Computed properties of FeWP2 (P-6m2)

This crystal was modelled from FeWP2 (P63/mmc) by rearranging the Fe and W atoms into a pattern of space group P-6m2.

r2SCAN: meta-GGA DFT (VASP), gave the structure
HSE06: hybrid DFT (VASP), at the r2SCAN geometry
PBEsol: plane-wave DFT (GPAW), relaxed for itself

Computing times, on virtual CPUs of a shared Intel Xeon server
Method | k-points | One run
r2SCAN (VASP) | 11×11×2 | not given
r2SCAN (GPAW) | 11×11×2 | 5.2 min on 8 CPUs
PBEsol (GPAW) | 11×11×2 | 3 min on 8 CPUs
LAK (VASP) | 11×11×2 | not given
HSE06 (VASP) | 10×10×2 | not given
HSE03 (VASP) | 10×10×2 | not given
PBEsol+DMFT (w2dynamics) | 12×12×2 | not given
One run is the wall time to compute the 16-atom cell from scratch, at fixed geometry with those k-points, plus any analysis of its bands, orbitals and charges, which differs between methods. HSE06 (VASP) takes its exact exchange from every second k-point along each axis. HSE03 (VASP) takes its exact exchange from every second k-point along each axis. DMFT's k-points and times are for primitive cells, which can have fewer atoms, and one run covers its bands and all the iterations of its loop.

A machine-learned potential finds that this structure, once disturbed, distorts and gains at least 19 meV per atom. The properties listed below are for a state with no moment on Fe. The formation energy's elemental references include orthorhombic P. HSE06 tends to make a metal's bands too wide and its moments too large, so a GGA is often nearer to measurement. The density of states is a broadened average over interpolated bands, and can be 20% or more from the value at the Fermi level itself. A review of the runs doubts the density of states, as the average over energy may be far from the value at the Fermi level itself, and can even change the other way.

data_FeWP2
_symmetry_space_group_name_H-M 'P-6m2'
_symmetry_Int_Tables_number 187
_cell_length_a 3.253
_cell_length_b 3.253
_cell_length_c 22.776
_cell_angle_alpha 90
_cell_angle_beta 90
_cell_angle_gamma 120
loop_
_atom_site_label
_atom_site_fract_x
_atom_site_fract_y
_atom_site_fract_z
P1 0.3333 0.6667 0.0699
P2 0.3333 0.6667 0.4304
P3 0.6667 0.3333 0.2887
P4 0.6667 0.3333 0.1799
Fe1 0 0 0.1247
W1 0 0 0.3599
W2 0 0 0
W3 0 0 0.5
Fe2 0 0 0.2359

At 0 K, the machine-learned potential MACE-MPA-0 finds it unstable, with imaginary vibration in a supercell of 64 atoms (down to 184i cm⁻¹). In r2SCAN another ordering, of space group P63/mmc, lies 63 meV/atom lower.

Property | r2SCAN | HSE06 | PBEsol
Formation energy (eV/atom) | −0.294 | n/a | −0.508
Volume per atom (Å³) | 13.04 | n/a | 12.94
Density of states within 0.4 eV of E_F (states/eV per atom) | 0.58 | 0.36 | 0.60

It has no band gap in r2SCAN, and the states at the Fermi level are mainly Fe d and W d. It has none in HSE06 or HSE03 either. Dynamical mean-field theory (PBEsol+DMFT in w2dynamics; U = 6.6 eV and J = 0.82 eV on Fe d; a static U of 2 eV on P p) describes the paramagnet at 600 K. Such results depend on U and J, and some true Mott insulators stay metals. The paramagnet is a Fermi liquid. It has a mass enhancement of 1.3 and no large unscreened d moment.